Relaxed structures: NiCu5

The outermost plane of Cu on both faces of a (010) film of NiCu5 was replaced by Fe, Ag or Au. The film has 12 atoms in its cell. They relaxed, at the in-plane lattice that an earlier step gave it.

A (010) film of NiCu5, about 11 Å thick, relaxed in PBEsol (VASP):
12
Lattice="3.5317 0 0 0 3.5607 0 0 0 21.8049" pbc="T T F"
Cu 0 0 6.523
Cu 1.766 1.78 6.53
Cu 1.766 0 8.243
Ni 0 1.78 8.228
Cu 0 0 10.005
Cu 1.766 1.78 10.003
Cu 1.766 0 11.802
Cu 0 1.78 11.8
Ni 0 0 13.577
Cu 1.766 1.78 13.562
Cu 1.766 0 15.275
Cu 0 1.78 15.282

A (010) film of NiCu5, about 11 Å thick, with Fe for the outermost Cu, spin-polarized, relaxed in PBEsol (VASP):
12
Lattice="3.5317 0 0 0 3.5607 0 0 0 21.7505" pbc="T T F"
Fe 0 0 6.449
Fe 1.766 1.78 6.462
Cu 1.766 0 8.221
Ni 0 1.78 8.152
Cu 0 0 9.979
Cu 1.766 1.78 9.978
Cu 1.766 0 11.773
Cu 0 1.78 11.771
Cu 1.766 1.78 13.53
Ni 0 0 13.598
Fe 1.766 0 15.288
Fe 0 1.78 15.302

A (010) film of NiCu5, about 11 Å thick, with Ag for the outermost Cu, relaxed in PBEsol (VASP):
12
Lattice="3.5317 0 0 0 3.5607 0 0 0 21.7505" pbc="T T F"
Ag 0 0 5.599
Ag 1.766 1.78 6.366
Cu 1.766 0 8.223
Ni 0 1.78 8.243
Cu 0 0 9.974
Cu 1.766 1.78 9.975
Cu 1.766 0 11.775
Cu 0 1.78 11.776
Ni 0 0 13.508
Cu 1.766 1.78 13.528
Ag 1.766 0 15.385
Ag 0 1.78 16.152

A (010) film of NiCu5, about 11 Å thick, with Au for the outermost Cu, relaxed in PBEsol (VASP):
12
Lattice="3.5317 0 0 0 3.5607 0 0 0 21.7505" pbc="T T F"
Au 0 0 6.155
Au 1.766 1.78 6.177
Cu 1.766 0 8.223
Ni 0 1.78 8.208
Cu 0 0 9.977
Cu 1.766 1.78 9.97
Cu 1.766 0 11.781
Cu 0 1.78 11.774
Ni 0 0 13.543
Cu 1.766 1.78 13.527
Au 1.766 0 15.574
Au 0 1.78 15.596
